Relaxed structures: CaGe2P2

In CaGe2P2, a fraction x of the Ge atoms was replaced by Sn. Every composition used one cell of 15 atoms with 6 of these sites, and the atoms and the lattice relaxed.

CaGe2P2 (C2/m), relaxed in r2SCAN+rVV10 (VASP):
{"group": "C2/m", "cell": {"a": 6.598, "b": 3.81, "c": 8.409, "beta": 105.15}, "sites": [["Ca", "2a", 0, 0, 0], ["Ge", "4i", 0.208, 0, 0.6236], ["P", "4i", 0.0893, 0.5, 0.7676]]}

CaGe2P2 (C2/m), relaxed in rev-vdW-DF2 (VASP):
{"group": "C2/m", "cell": {"a": 6.637, "b": 3.834, "c": 8.472, "beta": 105.12}, "sites": [["Ca", "2a", 0, 0, 0], ["Ge", "4i", 0.2088, 0, 0.6262], ["P", "4i", 0.0907, 0.5, 0.7721]]}

CaGe2P2 (started in C2/m), relaxed in BEEF-vdW (VASP):
{"group": "R-3m", "cell": {"a": 3.861, "c": 25.518}, "sites": [["Ca", "3a", 0, 0, 0], ["Ge", "6c", 0, 0, 0.212], ["P", "6c", 0, 0, 0.4075]]}

Ca3SnGe5P6 (Cm), relaxed in rev-vdW-DF2 (VASP):
{"group": "Cm", "cell": {"a": 6.707, "b": 11.619, "c": 8.581, "beta": 105.08}, "sites": [["Ca", "2a", 0.4965, 0.5, 0.9994], ["Ca", "4b", 0.0007, 0.3349, 0.9973], ["Ge", "2a", 0.2135, 0, 0.633], ["Ge", "4b", 0.2099, 0.3313, 0.633], ["Ge", "4b", 0.2893, 0.1666, 0.3683], ["P", "2a", 0.0945, 0.5, 0.7738], ["P", "2a", 0.3951, 0, 0.2208], ["P", "4b", 0.0902, 0.1651, 0.7754], ["P", "4b", 0.4128, 0.3269, 0.2208], ["Sn", "2a", 0.2943, 0.5, 0.3835]]}

CaSnGeP2 (R3m), relaxed in r2SCAN+rVV10 (VASP):
{"group": "R3m", "cell": {"a": 3.935, "c": 24.951}, "sites": [["Ca", "3a", 0, 0, 0.0017], ["Ge", "3a", 0, 0, 0.787], ["P", "3a", 0, 0, 0.4091], ["P", "3a", 0, 0, 0.5955], ["Sn", "3a", 0, 0, 0.2067]]}

CaSnGeP2 (R3m), relaxed in rev-vdW-DF2 (VASP):
{"group": "R3m", "cell": {"a": 3.953, "c": 25.139}, "sites": [["Ca", "3a", 0, 0, 0.0017], ["Ge", "3a", 0, 0, 0.7861], ["P", "3a", 0, 0, 0.4076], ["P", "3a", 0, 0, 0.597], ["Sn", "3a", 0, 0, 0.2077]]}

CaSnGeP2 (R3m), relaxed in BEEF-vdW (VASP):
{"group": "R3m", "cell": {"a": 3.982, "c": 26.111}, "sites": [["Ca", "3a", 0, 0, 0.0016], ["Ge", "3a", 0, 0, 0.7835], ["P", "3a", 0, 0, 0.406], ["P", "3a", 0, 0, 0.5983], ["Sn", "3a", 0, 0, 0.2107]]}

Ca3Sn5GeP6 (Cm), relaxed in rev-vdW-DF2 (VASP):
{"group": "Cm", "cell": {"a": 6.964, "b": 12.063, "c": 8.904, "beta": 105.1}, "sites": [["Ca", "2a", 0.3303, 0, 0.9994], ["Ca", "4b", 0.334, 0.332, 0.9979], ["Ge", "2a", 0.0503, 0.5, 0.6514], ["P", "2a", 0.2376, 0.5, 0.2037], ["P", "2a", 0.4191, 0.5, 0.7907], ["P", "4b", 0.2335, 0.1682, 0.205], ["P", "4b", 0.4358, 0.1606, 0.7909], ["Sn", "2a", 0.1245, 0, 0.3649], ["Sn", "4b", 0.0456, 0.1667, 0.6363], ["Sn", "4b", 0.1201, 0.3357, 0.3649]]}

CaSn2P2 (R-3m), relaxed in r2SCAN+rVV10 (VASP):
{"group": "R-3m", "cell": {"a": 4.044, "c": 25.708}, "sites": [["Ca", "3a", 0, 0, 0], ["P", "6c", 0, 0, 0.4028], ["Sn", "6c", 0, 0, 0.2119]]}

CaSn2P2 (R-3m), relaxed in rev-vdW-DF2 (VASP):
{"group": "R-3m", "cell": {"a": 4.057, "c": 25.955}, "sites": [["Ca", "3a", 0, 0, 0], ["P", "6c", 0, 0, 0.4012], ["Sn", "6c", 0, 0, 0.2131]]}
